Relaxed structures: HfZr3Si4S4

In HfZr3Si4S4, one S atom in 8 (next to 5 Zr) was replaced by N, Cl or Se. All runs used one cell of 24 atoms, in which the atoms and the lattice relaxed.

HfZr3Si4S4 (I4mm), relaxed in r2SCAN (VASP):
{"group": "I4mm", "cell": {"a": 5.017, "c": 16.174}, "sites": [["Hf", "2a", 0, 0, 0.3842], ["S", "2a", 0, 0, 0.0617], ["S", "2a", 0, 0, 0.5604], ["S", "4b", 0, 0.5, 0.4379], ["Si", "8c", 0.2497, 0.2497, 0.2505], ["Zr", "2a", 0, 0, 0.8844], ["Zr", "4b", 0, 0.5, 0.1157]]}

HfZr3Si4S4 (I4mm), relaxed in PBEsol (Quantum ESPRESSO):
{"group": "I4mm", "cell": {"a": 4.975, "c": 15.997}, "sites": [["Hf", "2a", 0, 0, 0.3855], ["S", "2a", 0, 0, 0.0603], ["S", "2a", 0, 0, 0.5594], ["S", "4b", 0, 0.5, 0.4397], ["Si", "8c", 0.25, 0.25, 0.2502], ["Zr", "2a", 0, 0, 0.8852], ["Zr", "4b", 0, 0.5, 0.1147]]}

N substituting for S (next to 5 Zr) in HfZr3Si4S4 (I4mm), 1 in 8, relaxed in r2SCAN (VASP):
24
Lattice="7.0036 0 0 0 7.0077 0 0 -3.5038 8.0958" pbc="T T T"
Si 0 0 0.033
Si 0 3.504 0.033
Si 1.748 5.256 0.046
Si 5.256 5.256 0.046
Zr 1.871 0.124 2.23
Zr 5.133 0.124 2.23
Zr 1.871 3.38 2.23
Zr 5.133 3.38 2.23
N 3.502 1.752 2.696
S 0 1.752 3.1
S 0 5.256 3.086
S 3.502 5.256 3.101
S 1.769 0.03 5.039
S 5.235 0.03 5.039
S 1.769 3.474 5.039
S 5.235 3.474 5.039
Zr 0 -1.752 5.885
Hf 3.502 -1.752 5.898
Zr 3.502 1.752 5.929
Hf 0 1.752 5.955
Si 1.752 -1.752 8.062
Si 5.251 -1.752 8.062
Si 3.502 -0.005 8.073
Si 3.502 3.509 8.073

N substituting for S (next to 5 Zr) in HfZr3Si4S4 (I4mm), 1 in 8, relaxed in PBEsol (Quantum ESPRESSO):
24
Lattice="6.9503 0 0 0 6.9613 0 0 -3.4806 8.0025" pbc="T T T"
Si 0 0.003 0.043
Si 0 3.478 0.043
Si 1.738 5.221 0.051
Si 5.212 5.221 0.051
Zr 1.855 0.121 2.22
Zr 5.096 0.121 2.22
Zr 1.855 3.359 2.22
Zr 5.096 3.359 2.22
N 3.475 1.74 2.674
S 0 1.74 3.076
S 0 5.221 3.053
S 3.475 5.221 3.071
S 1.75 0.025 4.964
S 5.2 0.025 4.964
S 1.75 3.456 4.964
S 5.2 3.456 4.964
Zr 0 -1.74 5.811
Hf 3.475 -1.74 5.812
Zr 3.475 1.74 5.833
Hf 0 1.74 5.872
Si 1.737 -1.74 7.974
Si 5.213 -1.74 7.974
Si 3.475 -0.001 7.978
Si 3.475 3.481 7.978

Cl substituting for S (next to 5 Zr) in HfZr3Si4S4 (I4mm), 1 in 8, relaxed in r2SCAN (VASP):
24
Lattice="7.0983 0 0 0 7.099 0 0 -3.5495 8.1159" pbc="T T T"
Si 3.549 0.005 0.012
Si 1.774 1.775 0
Si 5.324 1.775 0
Si 3.549 3.544 0.012
Zr 1.737 -0.036 2.152
Zr 5.361 -0.036 2.152
Zr 1.737 3.586 2.152
Zr 5.361 3.586 2.152
S 0 1.775 3.082
Cl 3.549 1.775 3.07
S 0 5.324 3.065
S 3.549 5.324 3.082
S 1.785 0.007 5.053
S 5.313 0.007 5.053
S 1.785 3.542 5.053
S 5.313 3.542 5.053
Zr 0 -1.775 5.942
Hf 0 1.775 5.941
Hf 3.549 -1.775 5.959
Zr 3.549 1.775 6.001
Si 0 0.002 8.094
Si 1.766 1.775 8.107
Si 5.332 1.775 8.107
Si 0 3.547 8.094

Cl substituting for S (next to 5 Zr) in HfZr3Si4S4 (I4mm), 1 in 8, relaxed in PBEsol (Quantum ESPRESSO):
24
Lattice="7.0376 0 0 0 7.0392 0 0 -3.5196 8.025" pbc="T T T"
Si 3.519 0.003 0.014
Si 1.757 1.76 0.004
Si 5.28 1.76 0.004
Si 3.519 3.517 0.014
Zr 1.726 -0.032 2.148
Zr 5.311 -0.032 2.148
Zr 1.726 3.551 2.148
Zr 5.311 3.551 2.148
Cl 3.519 1.76 3.048
S 0 5.279 3.048
S 0 1.76 3.058
S 3.519 5.279 3.06
S 1.769 0.006 4.975
S 5.269 0.006 4.975
S 1.769 3.513 4.975
S 5.269 3.513 4.975
Zr 0 -1.76 5.86
Hf 3.519 -1.76 5.869
Hf 0 1.76 5.853
Zr 3.519 1.76 5.915
Si 0 0 8.009
Si 1.754 1.76 8.021
Si 5.284 1.76 8.021
Si 0 3.519 8.009

Se substituting for S (next to 5 Zr) in HfZr3Si4S4 (I4mm), 1 in 8, relaxed in r2SCAN (VASP):
24
Lattice="7.1138 0 0 0 7.1139 0 0 -3.557 8.1392" pbc="T T T"
Zr 1.753 -0.025 2.163
Zr 5.36 -0.025 2.163
Zr 1.753 3.582 2.163
Zr 5.36 3.582 2.163
S 0 1.778 3.073
Se 3.557 1.778 3.108
S 0 5.335 3.064
S 3.557 5.335 3.072
S 1.775 -0.006 5.093
S 5.339 -0.006 5.093
S 1.775 3.563 5.093
S 5.339 3.563 5.093
Zr 0 -1.778 5.963
Hf 3.557 -1.778 5.966
Hf 0 1.778 5.952
Zr 3.557 1.778 5.983
Si 3.557 -3.553 8.137
Si 1.779 -1.778 8.134
Si 5.335 -1.778 8.134
Si 0 0.003 8.119
Si 3.557 -0.003 8.137
Si 1.772 1.778 8.122
Si 5.341 1.778 8.122
Si 0 3.554 8.119

Se substituting for S (next to 5 Zr) in HfZr3Si4S4 (I4mm), 1 in 8, relaxed in PBEsol (Quantum ESPRESSO):
24
Lattice="7.0542 0 0 0 7.0543 0 0 -3.5272 8.0419" pbc="T T T"
Si 3.527 0.002 0.005
Si 3.527 3.525 0.005
Zr 1.738 -0.024 2.156
Zr 5.316 -0.024 2.156
Zr 1.738 3.552 2.156
Zr 5.316 3.552 2.156
S 0 1.764 3.055
Se 3.527 1.764 3.09
S 0 5.291 3.058
S 3.527 5.291 3.056
S 1.762 -0.004 4.998
S 5.292 -0.004 4.998
S 1.762 3.531 4.998
S 5.292 3.531 4.998
Zr 0 -1.764 5.875
Hf 3.527 -1.764 5.871
Hf 0 1.764 5.856
Zr 3.527 1.764 5.904
Si 1.762 -1.764 8.041
Si 5.292 -1.764 8.041
Si 0 0.001 8.025
Si 1.759 1.764 8.031
Si 5.295 1.764 8.031
Si 0 3.526 8.025
